Relaxed structures: MgAl2S2Se2

One point defect at a time was put into MgAl2S2Se2: Al vacancy; Al interstitial. The perfect cell has 28 atoms. Its lattice was held, and the atoms relaxed.

A neutral Al vacancy in MgAl2S2Se2 (I41md), 28-atom cell, relaxed in PBEsol (GPAW):
27
Lattice="-7.3724 0 0 0 -7.3724 0 0 0 10.4772" pbc="T T T"
Mg -0.003 -3.686 0.107
Se -3.552 -5.611 1.155
Se -3.552 -1.761 1.155
Al -1.778 0 1.293
S -0.256 -5.6 1.514
S -0.256 -1.772 1.514
Mg -3.681 -3.686 2.813
Se -5.71 0 3.567
Al -0.042 -5.494 3.871
Al -0.042 -1.878 3.871
Se -1.768 0 3.861
S -5.765 -3.686 4.04
S -1.66 -3.686 4.143
Mg -3.862 0 5.337
Se -7.319 -5.417 6.432
Se -7.319 -1.955 6.432
Al -5.47 -3.686 6.498
Al -1.856 -3.686 6.491
S -3.67 -5.322 6.635
S -3.67 -2.05 6.635
Mg -7.256 0 8.058
Se -1.968 -3.686 8.985
Al -3.66 -5.617 9.073
Se -5.356 -3.686 9.054
Al -3.66 -1.756 9.073
S -5.191 0 9.282
S -1.971 0 9.294

A neutral Al interstitial in MgAl2S2Se2 (I41md), 28-atom cell, relaxed in PBEsol (GPAW):
29
Lattice="-7.3724 0 0 0 -7.3724 0 0 0 10.4772" pbc="T T T"
Mg -0.017 -3.686 0.107
Se -3.626 -5.626 1.128
Se -3.626 -1.747 1.128
Al -5.466 0 1.203
Al -1.791 0 1.176
S -7.325 -5.764 1.326
S -7.325 -1.608 1.326
Mg -3.716 -3.686 2.745
Al -0.02 -5.554 3.744
Al -0.02 -1.819 3.744
Se -1.788 0 3.706
Se -5.572 0 3.759
S -1.619 -3.686 3.944
S -5.804 -3.686 3.97
Al -5.246 0 6.195
Mg -2.134 0 6.226
Se -0.09 -5.473 6.398
Al -5.564 -3.686 6.421
Al -1.906 -3.686 6.367
Se -0.09 -1.899 6.398
S -3.733 -5.421 6.562
S -3.733 -1.951 6.562
Mg -7.266 0 8.16
Se -1.96 -3.686 8.93
Se -5.426 -3.686 8.98
Al -3.682 -5.502 9.09
Al -3.682 -1.871 9.09
S -2.071 0 9.146
S -5.229 0 9.299
